Relaxed structures: SnGe3Si6

In SnGe3Si6, one Si atom in 18 (site 1 of 6) was replaced by P, Ga or As. All runs used one cell of 30 atoms, in which the atoms and the lattice relaxed.

SnGe3Si6 (Imm2), relaxed in r2SCAN+rVV10:
{"group": "Imm2", "cell": {"a": 3.953, "b": 3.953, "c": 28.12}, "sites": [["Ge", "2a", 0, 0, 0.4582], ["Ge", "2a", 0, 0, 0.8412], ["Ge", "2b", 0, 0.5, 0.1024], ["Si", "2a", 0, 0, 0.0534], ["Si", "2a", 0, 0, 0.2458], ["Si", "2a", 0, 0, 0.6514], ["Si", "2b", 0, 0.5, 0.2929], ["Si", "2b", 0, 0.5, 0.5065], ["Si", "2b", 0, 0.5, 0.6984], ["Sn", "2b", 0, 0.5, 0.8997]]}

P substituting for Si (site 1 of 6) in SnGe3Si6 (Imm2), 1 in 18, relaxed in r2SCAN:
30
Lattice="3.9639 3.9536 0 3.9612 -7.9045 0 -1.9819 -1.9768 -14.0297" pbc="T T T"
Si 3.956 -7.9 -13.838
Si 0.005 -3.957 -13.838
Si 3.962 -3.952 -13.842
Si 3.956 -5.925 -12.521
Si 0 -1.976 -12.521
Si 3.968 -1.978 -12.521
Ge 1.98 -5.929 -11.128
Ge 5.934 -5.934 -11.146
Ge 1.991 -1.97 -11.146
Si 1.974 -7.923 -9.762
Si 1.987 -3.935 -9.762
Si 1.981 0 -9.753
Si 3.962 -3.952 -8.465
Si -0.006 -0.008 -8.458
Si 3.969 0.008 -8.458
Si 3.965 -5.932 -7.139
P 0 -1.976 -7.143
Si 3.959 -1.972 -7.139
Si 1.98 -5.929 -5.819
Si 1.976 -1.98 -5.831
Si 1.987 1.981 -5.831
Ge 1.961 -3.953 -4.476
Ge 5.964 -3.95 -4.476
Ge 1.981 0 -4.489
Sn 3.962 -3.952 -2.844
Sn 0.007 0.008 -2.819
Sn 3.956 -0.007 -2.819
Ge 3.959 -5.919 -1.169
Ge 3.965 -1.985 -1.169
Ge 3.963 1.977 -1.163

P substituting for Si (site 1 of 6) in SnGe3Si6 (Imm2), 1 in 18, relaxed in PBEsol:
30
Lattice="3.9554 3.9469 0 3.9564 -7.8949 0 -1.9777 -1.9735 -13.9995" pbc="T T T"
Si 3.95 -7.89 -13.803
Si 0.007 -3.952 -13.803
Si 3.956 -3.948 -13.807
Si 3.949 -5.918 -12.493
Si 0 -1.974 -12.493
Si 3.963 -1.978 -12.493
Ge 1.978 -5.921 -11.1
Ge 5.924 -5.929 -11.121
Ge 1.988 -1.967 -11.121
Si 1.973 -7.914 -9.74
Si 1.984 -3.928 -9.74
Si 1.978 0 -9.729
Si 3.956 -3.948 -8.447
Si -0.006 -0.011 -8.438
Si 3.962 0.011 -8.438
Si 3.961 -5.925 -7.127
P 0 -1.974 -7.131
Si 3.952 -1.97 -7.127
Si 1.978 -5.921 -5.812
Si 1.968 -1.979 -5.825
Si 1.988 1.978 -5.825
Ge 1.955 -3.949 -4.47
Ge 5.957 -3.947 -4.47
Ge 1.978 0 -4.484
Sn 3.956 -3.948 -2.842
Sn 0.009 0.009 -2.812
Sn 3.947 -0.009 -2.812
Ge 3.953 -5.91 -1.165
Ge 3.959 -1.986 -1.165
Ge 3.956 1.973 -1.157

P substituting for Si (site 1 of 6) in SnGe3Si6 (Imm2), 1 in 18, relaxed in HSE06:
30
Lattice="3.9947 3.9562 0 3.9821 -7.8999 0 -1.9973 -1.9781 -13.9231" pbc="T T T"
Si 3.974 -7.896 -13.733
Si 0.004 -3.956 -13.733
Si 3.986 -3.948 -13.735
Si 3.976 -5.921 -12.413
Si -0.002 -1.976 -12.414
Si 3.997 -1.975 -12.413
Ge 5.968 -5.93 -11.054
Ge 2.004 -1.965 -11.054
Ge 1.989 -5.926 -11.029
Si 1.981 -7.925 -9.671
Si 1.997 -3.927 -9.671
Si 1.995 0.002 -9.659
Si 3.986 -3.948 -8.4
Si -0.006 -0.015 -8.388
Si 3.997 0.02 -8.388
Si 3.98 -5.928 -7.079
P -0.002 -1.976 -7.079
Si 3.993 -1.968 -7.079
Si 1.989 -5.926 -5.79
Si 5.976 -5.919 -5.819
Si 1.997 -1.976 -5.819
Ge 1.972 -3.946 -4.45
Ge 6.001 -3.95 -4.45
Ge 1.995 0.002 -4.466
Sn 3.986 -3.948 -2.834
Sn 0.009 0.006 -2.811
Sn 3.982 -0.002 -2.811
Ge 3.98 -5.916 -1.167
Ge 3.993 -1.98 -1.167
Ge 3.993 1.98 -1.158

Ga substituting for Si (site 1 of 6) in SnGe3Si6 (Imm2), 1 in 18, relaxed in r2SCAN:
30
Lattice="3.9543 3.9767 0 3.9516 -7.9508 0 -1.9771 -1.9884 -14.149" pbc="T T T"
Si -0.006 -3.971 -13.948
Si 3.952 -3.975 -13.945
Si 0.005 -0.005 -13.948
Si 3.959 -5.967 -12.626
Si 0 -1.988 -12.628
Si 3.946 -1.983 -12.626
Ge 1.975 -5.963 -11.254
Ge 1.967 -1.992 -11.238
Ge 1.987 1.992 -11.238
Si 1.982 -7.938 -9.864
Si 1.969 -3.989 -9.864
Si 1.977 0 -9.868
Si 3.956 -7.924 -8.545
Si 3.952 -3.975 -8.53
Si 3.949 -0.026 -8.545
Si 3.949 -5.958 -7.215
Ga 0 -1.988 -7.219
Si 3.956 -1.992 -7.215
Si 1.975 -5.963 -5.879
Si 5.901 -5.966 -5.863
Si 2.004 -1.984 -5.863
Ge 1.995 -3.971 -4.522
Ge 5.91 -3.979 -4.522
Ge 1.977 0 -4.516
Sn 3.952 -3.975 -2.807
Sn -0.008 -0.008 -2.833
Sn 3.961 0.009 -2.833
Ge 3.954 -5.972 -1.167
Ge 3.951 -1.978 -1.167
Ge 3.954 1.989 -1.171

Ga substituting for Si (site 1 of 6) in SnGe3Si6 (Imm2), 1 in 18, relaxed in PBEsol:
30
Lattice="3.947 3.9707 0 3.9446 -7.939 0 -1.9735 -1.9853 -14.1205" pbc="T T T"
Si -0.007 -3.964 -13.917
Si 3.945 -3.969 -13.912
Si 0.006 -0.005 -13.917
Si 3.952 -5.959 -12.6
Si 0 -1.985 -12.601
Si 3.938 -1.979 -12.6
Ge 1.972 -5.954 -11.23
Ge 1.963 -1.989 -11.211
Ge 1.983 1.99 -11.211
Si 1.978 -7.925 -9.841
Si 1.966 -3.984 -9.841
Si 1.973 0 -9.846
Si 3.949 -7.912 -8.526
Si 3.945 -3.969 -8.512
Si 3.942 -0.026 -8.526
Si 3.941 -5.949 -7.203
Ga 0 -1.985 -7.207
Si 3.949 -1.989 -7.203
Si 1.972 -5.954 -5.873
Si 5.891 -5.958 -5.858
Si 1.999 -1.98 -5.858
Ge 1.994 -3.965 -4.517
Ge 5.897 -3.973 -4.517
Ge 1.973 0 -4.511
Sn 3.935 -7.947 -2.83
Sn 3.945 -3.969 -2.8
Sn 3.956 0.009 -2.83
Ge 3.947 -5.965 -1.162
Ge 3.943 -1.973 -1.162
Ge 3.947 1.986 -1.168

Ga substituting for Si (site 1 of 6) in SnGe3Si6 (Imm2), 1 in 18, relaxed in HSE06:
30
Lattice="3.9531 3.9712 0 3.953 -7.9423 0 -1.9765 -1.9856 -14.181" pbc="T T T"
Si -0.005 -3.966 -13.979
Si 3.953 -3.971 -13.975
Si 0.005 -0.005 -13.979
Si 3.96 -5.961 -12.655
Si 0 -1.986 -12.656
Si 3.946 -1.981 -12.655
Ge 1.976 -5.957 -11.282
Ge 1.966 -1.991 -11.263
Ge 1.987 1.991 -11.263
Si 1.982 -7.927 -9.885
Si 1.971 -3.987 -9.885
Si 1.977 0 -9.891
Si 3.957 -7.91 -8.57
Si 3.953 -3.971 -8.55
Si 3.949 -0.032 -8.57
Si 3.949 -5.952 -7.231
Ga 0 -1.986 -7.235
Si 3.957 -1.99 -7.231
Si 1.976 -5.957 -5.898
Si 5.897 -5.961 -5.875
Si 2.009 -1.982 -5.875
Ge 1.999 -3.968 -4.53
Ge 5.907 -3.974 -4.53
Ge 1.977 0 -4.522
Sn 3.953 -3.971 -2.812
Sn -0.01 -0.009 -2.841
Sn 3.963 0.009 -2.841
Ge 3.955 -5.968 -1.167
Ge 3.951 -1.974 -1.167
Ge 3.953 1.986 -1.171

As substituting for Si (site 1 of 6) in SnGe3Si6 (Imm2), 1 in 18, relaxed in r2SCAN:
30
Lattice="3.9747 3.9704 0 3.9696 -7.9356 0 -1.9874 -1.9852 -14.0662" pbc="T T T"
Si 3.968 -7.935 -13.873
Si 0 -3.969 -13.873
Si 3.971 -3.967 -13.877
Si 3.969 -5.951 -12.564
Si -0.001 -1.984 -12.562
Si 3.973 -1.983 -12.564
Ge 1.984 -5.952 -11.182
Ge 5.954 -5.95 -11.187
Ge 1.988 -1.984 -11.187
Si 1.971 -7.942 -9.809
Si 1.997 -3.963 -9.809
Si 1.987 0.001 -9.814
Si 3.965 -7.878 -8.528
Si 3.971 -3.967 -8.49
Si 3.977 -0.055 -8.528
Si 3.962 -5.942 -7.161
As -0.001 -1.984 -7.159
Si 3.98 -1.992 -7.161
Si 1.984 -5.952 -5.835
Si 5.895 -5.946 -5.792
Si 2.047 -1.987 -5.792
Ge 1.978 -3.981 -4.47
Ge 5.964 -3.953 -4.47
Ge 1.987 0.001 -4.463
Sn 3.967 -7.935 -2.814
Sn 3.971 -3.967 -2.825
Sn 3.976 0.002 -2.814
Ge 3.971 -5.948 -1.166
Ge 3.971 -1.986 -1.166
Ge 3.974 1.986 -1.16

As substituting for Si (site 1 of 6) in SnGe3Si6 (Imm2), 1 in 18, relaxed in PBEsol:
30
Lattice="3.9681 3.9631 0 3.9647 -7.9228 0 -1.984 -1.9816 -14.0376" pbc="T T T"
Si 3.962 -7.922 -13.84
Si 0.002 -3.963 -13.84
Si 3.966 -3.961 -13.845
Si 3.963 -5.941 -12.537
Si -0.001 -1.981 -12.535
Si 3.968 -1.98 -12.537
Ge 1.982 -5.942 -11.156
Ge 5.945 -5.941 -11.164
Ge 1.987 -1.981 -11.164
Si 1.968 -7.93 -9.788
Si 1.996 -3.955 -9.788
Si 1.983 0.001 -9.792
Si 3.96 -7.868 -8.512
Si 3.966 -3.961 -8.474
Si 3.972 -0.054 -8.512
Si 3.957 -5.933 -7.15
As -0.001 -1.981 -7.147
Si 3.975 -1.989 -7.15
Si 1.982 -5.942 -5.829
Si 5.888 -5.937 -5.785
Si 2.043 -1.985 -5.785
Ge 1.974 -3.976 -4.464
Ge 5.958 -3.945 -4.464
Ge 1.983 0.001 -4.456
Sn 3.962 -7.922 -2.807
Sn 3.966 -3.961 -2.822
Sn 3.969 0.001 -2.807
Ge 3.966 -5.937 -1.16
Ge 3.966 -1.984 -1.16
Ge 3.968 1.982 -1.153

As substituting for Si (site 1 of 6) in SnGe3Si6 (Imm2), 1 in 18, relaxed in r2SCAN+rVV10:
30
Lattice="3.9644 3.9605 0 3.9602 -7.9169 0 -1.9822 -1.9803 -14.0248" pbc="T T T"
Si 3.958 -7.916 -13.833
Si 0.001 -3.96 -13.833
Si 3.962 -3.958 -13.837
Si 3.959 -5.937 -12.527
Si -0.001 -1.98 -12.526
Si 3.964 -1.978 -12.527
Ge 5.939 -5.936 -11.155
Ge 1.984 -1.979 -11.155
Ge 1.979 -5.938 -11.148
Si 1.967 -7.924 -9.781
Si 1.992 -3.952 -9.781
Si 1.982 0.001 -9.785
Si 3.956 -7.861 -8.502
Si 3.962 -3.958 -8.466
Si 3.967 -0.054 -8.502
Si 3.953 -5.928 -7.139
As -0.001 -1.98 -7.137
Si 3.97 -1.987 -7.139
Si 1.979 -5.938 -5.816
Si 5.882 -5.932 -5.775
Si 2.042 -1.983 -5.775
Ge 1.973 -3.972 -4.456
Ge 5.95 -3.944 -4.456
Ge 1.982 0.001 -4.45
Sn 3.958 -7.916 -2.805
Sn 3.962 -3.958 -2.817
Sn 3.965 0.001 -2.805
Ge 3.962 -5.934 -1.163
Ge 3.962 -1.982 -1.163
Ge 3.964 1.981 -1.157

As substituting for Si (site 1 of 6) in SnGe3Si6 (Imm2), 1 in 18, relaxed in HSE06:
30
Lattice="3.9901 3.9653 0 3.9931 -7.9337 0 -1.9951 -1.9827 -14.0059" pbc="T T T"
Si 3.99 -7.934 -13.814
Si 0.004 -3.966 -13.814
Si 3.992 -3.967 -13.817
Si 3.991 -5.951 -12.499
Si 0 -1.983 -12.499
Si 3.993 -1.984 -12.499
Ge 1.997 -5.95 -11.123
Ge 5.984 -5.953 -11.133
Ge 2 -1.982 -11.133
Si 1.985 -7.944 -9.753
Si 2.009 -3.956 -9.753
Si 1.996 -0.001 -9.754
Si 3.988 -7.879 -8.488
Si 3.992 -3.967 -8.454
Si 3.997 -0.056 -8.488
Si 3.98 -5.941 -7.128
As 0 -1.983 -7.123
Si 4.004 -1.993 -7.128
Si 1.997 -5.95 -5.821
Si 5.917 -5.948 -5.789
Si 2.067 -1.987 -5.789
Ge 1.992 -3.977 -4.455
Ge 5.992 -3.957 -4.455
Ge 1.996 -0.001 -4.452
Sn 3.992 -3.967 -2.819
Sn -0.002 -0.001 -2.813
Sn 3.993 0 -2.813
Ge 3.993 -5.949 -1.166
Ge 3.992 -1.985 -1.166
Ge 3.991 1.982 -1.159
